Ta2MoWS8 (P1)

Ta2MoWS8 was built from TaWS4 (Cm; itself made from WS2 by substitution) by replacing 50% of the W by Mo in an ordered pattern.

We optimised the atoms and lattice with plane-wave r2SCAN+D3(BJ) in our DFT code. We then ran optB86b-vdW (VASP) on the result. For comparison we relaxed it with rVV10 (our DFT code) and the hybrid HSE06+D3(BJ) (our DFT code).

Computing times, on virtual CPUs of a shared AMD EPYC server
Method | k-points | One run
r2SCAN+D3(BJ) (our DFT code) | 5×6×6 | 3.3 min on 1 CPU
rVV10 (our DFT code) | 5×6×6 | 2 min on 1 CPU
optB86b-vdW (VASP) | 5×6×6 | not given
r2SCAN (VASP) | 5×6×6 | not given
mBEEF (VASP) | 5×6×6 | not given
HSE06+D3(BJ) (our DFT code) | 5×6×6 | 2.2 min on 6 CPUs
One run is the wall time to compute the 12-atom cell from scratch, at fixed geometry with those k-points, plus any analysis of its bands, orbitals and charges, which differs between methods.

The formation energy's elemental references include the S8 molecule. HSE06+D3(BJ) (our DFT code): In tests on layered crystals, this functional made a layer's own lattice about 1% too small, and put the layers about 3% too close. The density of states is a broadened average over interpolated bands, and can be 20% or more from the value at the Fermi level itself. A review of the runs doubts the density of states from optB86b-vdW (VASP) and mBEEF (VASP), as the result may owe much to the strain of another method's geometry.

Formation energy (eV/atom): r2SCAN+D3(BJ) gives −1.151, rVV10 gives −1.039, HSE06+D3(BJ) gives −1.160
Volume per atom (Å³): r2SCAN+D3(BJ) gives 18.54, rVV10 gives 19.16, HSE06+D3(BJ) gives 17.31
Bulk modulus (GPa): rVV10 gives 57
Density of states within 0.4 eV of E_F (states/eV per atom): r2SCAN+D3(BJ) gives 0.40, rVV10 gives 0.49, optB86b-vdW gives 0.45
Shear modulus (GPa): rVV10 gives 34

It has no band gap in r2SCAN+D3(BJ).

At 0 K, r2SCAN+D3(BJ) finds no imaginary vibration at the zone centre.

The crystal is triclinic (P1). Its primitive cell in extended XYZ format, in Å:
12
Lattice="-6.1286 -1.6301 0.0884 0.0035 6.5077 0.0013 0.7959 -3.2546 -5.5905" pbc="T T T"
S -1.037 3.254 -3.97
S -1.004 0 -3.962
S -4.045 1.622 -3.436
S -4.083 -1.631 -3.438
S -1.393 1.609 -1.127
S -1.391 4.9 -1.127
S -4.497 3.268 -0.607
S -4.5 -0.022 -0.608
Ta 0.392 1.652 -2.82
Ta 0.394 4.855 -2.82
Mo -0.01 3.255 -0.004
W 0.784 3.252 -5.555